Relaxed structures: HfNiP

In HfNiP, one Ni atom in 12 was replaced by Al, Fe or Cu. All runs used one cell of 36 atoms, in which the atoms and the lattice relaxed.

HfNiP (P-6m2), relaxed in r2SCAN:
{"group": "P-6m2", "cell": {"a": 3.721, "c": 3.587}, "sites": [["Hf", "1a", 0, 0, 0], ["Ni", "1d", "1/3", "2/3", 0.5], ["P", "1f", "2/3", "1/3", 0.5]]}

HfNiP (P-6m2), relaxed in r2SCAN+rVV10:
{"group": "P-6m2", "cell": {"a": 3.715, "c": 3.569}, "sites": [["Hf", "1a", 0, 0, 0], ["Ni", "1d", "1/3", "2/3", 0.5], ["P", "1f", "2/3", "1/3", 0.5]]}

HfNiP (P-6m2), relaxed in HSE06:
{"group": "P-6m2", "cell": {"a": 3.727, "c": 3.569}, "sites": [["Hf", "1a", 0, 0, 0], ["Ni", "1d", "1/3", "2/3", 0.5], ["P", "1f", "2/3", "1/3", 0.5]]}

Al substituting for Ni in HfNiP (P-6m2), 1 in 12, relaxed in r2SCAN:
{"group": "R32", "cell": {"a": 12.947, "c": 10.753}, "sites": [["Al", "3b", 0, 0, 0.5], ["Hf", "9d", 0, 0.3301, 0], ["Hf", "9d", 0, 0.8345, 0], ["Hf", "18f", 0.0015, 0.8312, 0.6673], ["Ni", "6c", 0, 0, 0.1732], ["Ni", "9e", 0, 0.4998, 0.5], ["Ni", "18f", 0.0025, 0.5016, 0.8357], ["P", "9e", 0, 0.1756, 0.5], ["P", "9e", 0, 0.666, 0.5], ["P", "18f", 0.0009, 0.1666, 0.834]]}

Al substituting for Ni in HfNiP (P-6m2), 1 in 12, relaxed in PBEsol:
{"group": "R32", "cell": {"a": 12.939, "c": 10.596}, "sites": [["Al", "3b", 0, 0, 0.5], ["Hf", "9d", 0, 0.3307, 0], ["Hf", "9d", 0, 0.8348, 0], ["Hf", "18f", 0.0012, 0.8312, 0.6671], ["Ni", "6c", 0, 0, 0.174], ["Ni", "9e", 0, 0.4998, 0.5], ["Ni", "18f", 0.0026, 0.5018, 0.8355], ["P", "9e", 0, 0.1757, 0.5], ["P", "9e", 0, 0.6658, 0.5], ["P", "18f", 0.0009, 0.1666, 0.8338]]}

Al substituting for Ni in HfNiP (P-6m2), 1 in 12, relaxed in r2SCAN+rVV10:
{"group": "R32", "cell": {"a": 12.926, "c": 10.703}, "sites": [["Al", "3b", 0, 0, 0.5], ["Hf", "9d", 0, 0.3302, 0], ["Hf", "9d", 0, 0.8347, 0], ["Hf", "18f", 0.0014, 0.8313, 0.6672], ["Ni", "6c", 0, 0, 0.1734], ["Ni", "9e", 0, 0.4998, 0.5], ["Ni", "18f", 0.0026, 0.5016, 0.8357], ["P", "9e", 0, 0.1755, 0.5], ["P", "9e", 0, 0.666, 0.5], ["P", "18f", 0.0009, 0.1666, 0.8339]]}

Al substituting for Ni in HfNiP (P-6m2), 1 in 12, relaxed in HSE06:
{"group": "R32", "cell": {"a": 12.958, "c": 10.712}, "sites": [["Al", "3a", 0, 0, 0], ["Hf", "9e", 0, 0.3301, 0.5], ["Hf", "9e", 0, 0.8342, 0.5], ["Hf", "18f", 0.0015, 0.8313, 0.1677], ["Ni", "6c", 0, 0, 0.3273], ["Ni", "9d", 0, 0.5, 0], ["Ni", "18f", 0.0022, 0.5013, 0.3358], ["P", "9d", 0, 0.1752, 0], ["P", "9d", 0, 0.6662, 0], ["P", "18f", 0.0009, 0.1668, 0.334]]}

Fe substituting for Ni in HfNiP (P-6m2), 1 in 12, relaxed in r2SCAN:
{"group": "R32", "cell": {"a": 12.922, "c": 10.719}, "sites": [["Fe", "3b", 0, 0, 0.5], ["Hf", "9d", 0, 0.3333, 0], ["Hf", "9d", 0, 0.8333, 0], ["Hf", "18f", 0.0001, 0.837, 0.3371], ["Ni", "6c", 0, 0, 0.1637], ["Ni", "9e", 0, 0.5004, 0.5], ["Ni", "18f", 0.0013, 0.5011, 0.8329], ["P", "9e", 0, 0.1684, 0.5], ["P", "9e", 0, 0.6664, 0.5], ["P", "18f", 0.0005, 0.1668, 0.8336]]}

Fe substituting for Ni in HfNiP (P-6m2), 1 in 12, relaxed in PBEsol:
{"group": "R32", "cell": {"a": 12.92, "c": 10.54}, "sites": [["Fe", "3a", 0, 0, 0], ["Hf", "9e", 0, 0.333, 0.5], ["Hf", "9e", 0, 0.8344, 0.5], ["Hf", "18f", 0.0001, 0.836, 0.1632], ["Ni", "6c", 0, 0, 0.3327], ["Ni", "9d", 0, 0.5004, 0], ["Ni", "18f", 0.0014, 0.5012, 0.3335], ["P", "9d", 0, 0.1683, 0], ["P", "9d", 0, 0.6662, 0], ["P", "18f", 0.0006, 0.1669, 0.3338]]}

Fe substituting for Ni in HfNiP (P-6m2), 1 in 12, relaxed in r2SCAN+rVV10:
{"group": "R32", "cell": {"a": 12.901, "c": 10.664}, "sites": [["Fe", "3a", 0, 0, 0], ["Hf", "9e", 0, 0.3334, 0.5], ["Hf", "9e", 0, 0.8334, 0.5], ["Hf", "18f", 0.0001, 0.8368, 0.837], ["Ni", "6c", 0, 0, 0.336], ["Ni", "9d", 0, 0.5004, 0], ["Ni", "18f", 0.0013, 0.5011, 0.3329], ["P", "9d", 0, 0.1684, 0], ["P", "9d", 0, 0.6664, 0], ["P", "18f", 0.0005, 0.1668, 0.3336]]}

Fe substituting for Ni in HfNiP (P-6m2), 1 in 12, relaxed in HSE06:
{"group": "R32", "cell": {"a": 12.947, "c": 10.646}, "sites": [["Fe", "3b", 0, 0, 0.5], ["Hf", "9d", 0, 0.3333, 0], ["Hf", "9d", 0, 0.8332, 0], ["Hf", "18f", 0.0002, 0.8374, 0.6622], ["Ni", "6c", 0, 0, 0.1648], ["Ni", "9e", 0, 0.5006, 0.5], ["Ni", "18f", 0.0019, 0.5014, 0.8335], ["P", "9e", 0, 0.169, 0.5], ["P", "9e", 0, 0.6665, 0.5], ["P", "18f", 0.0007, 0.1669, 0.8341]]}

Cu substituting for Ni in HfNiP (P-6m2), 1 in 12, relaxed in r2SCAN:
{"group": "R32", "cell": {"a": 12.906, "c": 10.76}, "sites": [["Cu", "3b", 0, 0, 0.5], ["Hf", "9d", 0, 0.3323, 0], ["Hf", "9d", 0, 0.834, 0], ["Hf", "18f", 0.0004, 0.8313, 0.6676], ["Ni", "6c", 0, 0, 0.171], ["Ni", "9e", 0, 0.4998, 0.5], ["Ni", "18f", 0.0006, 0.5004, 0.834], ["P", "9e", 0, 0.1694, 0.5], ["P", "9e", 0, 0.6665, 0.5], ["P", "18f", 0.0001, 0.1665, 0.8336]]}

Cu substituting for Ni in HfNiP (P-6m2), 1 in 12, relaxed in PBEsol:
{"group": "R32", "cell": {"a": 12.898, "c": 10.601}, "sites": [["Cu", "3a", 0, 0, 0], ["Hf", "9e", 0, 0.3325, 0.5], ["Hf", "9e", 0, 0.834, 0.5], ["Hf", "18f", 0.0004, 0.8317, 0.1673], ["Ni", "6c", 0, 0, 0.3292], ["Ni", "9d", 0, 0.4997, 0], ["Ni", "18f", 0.0006, 0.5005, 0.3341], ["P", "9d", 0, 0.1694, 0], ["P", "9d", 0, 0.6664, 0], ["P", "18f", 0.0001, 0.1665, 0.3335]]}

Cu substituting for Ni in HfNiP (P-6m2), 1 in 12, relaxed in r2SCAN+rVV10:
{"group": "R32", "cell": {"a": 12.884, "c": 10.708}, "sites": [["Cu", "3b", 0, 0, 0.5], ["Hf", "9d", 0, 0.3323, 0], ["Hf", "9d", 0, 0.8341, 0], ["Hf", "18f", 0.0004, 0.8314, 0.6675], ["Ni", "6c", 0, 0, 0.171], ["Ni", "9e", 0, 0.4998, 0.5], ["Ni", "18f", 0.0006, 0.5004, 0.834], ["P", "9e", 0, 0.1694, 0.5], ["P", "9e", 0, 0.6664, 0.5], ["P", "18f", 0.0001, 0.1665, 0.8336]]}

Cu substituting for Ni in HfNiP (P-6m2), 1 in 12, relaxed in HSE06:
{"group": "R32", "cell": {"a": 12.928, "c": 10.704}, "sites": [["Cu", "3a", 0, 0, 0], ["Hf", "9e", 0, 0.3323, 0.5], ["Hf", "9e", 0, 0.8341, 0.5], ["Hf", "18f", 0.0004, 0.831, 0.1675], ["Ni", "6c", 0, 0, 0.3281], ["Ni", "9d", 0, 0.4997, 0], ["Ni", "18f", 0.0008, 0.5004, 0.334], ["P", "9d", 0, 0.1699, 0], ["P", "9d", 0, 0.6664, 0], ["P", "18f", 0.0002, 0.1665, 0.3336]]}
